Trigonal Hf5CN4 from first principles

This crystal was derived from Ti5CN4 (R-3m) by replacing Ti by Hf.

How was it computed?
The geometry is from PBEsol (VASP, 520 eV cutoff) under symmetry constraints. Values from the machine-learned potential MACE-MPA-0 follow a separate relaxation.

Computing times, on virtual CPUs of a shared server
Method | k-points | One run
PBEsol (VASP) | 11×11×11 | 5.6 min on 2 CPUs
MACE-MPA-0 | n/a | under 1 s on 1 CPU
One run is the wall time to compute the 10-atom cell from scratch, at fixed geometry with those k-points, plus any analysis of its bands, orbitals and charges, which differs between methods.

The formation energy's elemental references include diamond-cubic C. The density of states is a broadened average over interpolated bands, and can be 20% or more from the value at the Fermi level itself.

What does the calculation predict?
Formation energy (eV/atom): PBEsol gives −1.811, MACE-MPA-0 gives −1.679
Volume per atom (Å³): PBEsol gives 11.51, MACE-MPA-0 gives 11.79
Bulk modulus (GPa): MACE-MPA-0 gives 274
Density of states at E_F (states/eV per atom): PBEsol gives 0.30

It has no band gap in PBEsol, and the states at the Fermi level are mainly Hf d.

What is known of its stability?
At 0 K, MACE-MPA-0 finds no imaginary vibration in a supercell of 40 atoms.

Where are the atoms?
The crystal is trigonal (R-3m). Its primitive cell in JSON:
{"lattice_angstrom": [[1.5983, -2.7684, 0.0], [-1.5983, -2.7684, 0.0], [0.0, 1.8456, -13.0067]], "species": ["C", "N", "N", "N", "N", "Hf", "Hf", "Hf", "Hf", "Hf"], "fractional": [[0.5, 0.5, 0.5], [0.9013, 0.9013, 0.704], [0.3001, 0.3001, 0.9003], [0.6999, 0.6999, 0.0997], [0.0987, 0.0987, 0.296], [0.3993, 0.3993, 0.198], [0.0, 0.0, 0.0], [0.6007, 0.6007, 0.802], [0.8001, 0.8001, 0.4004], [0.1999, 0.1999, 0.5996]]}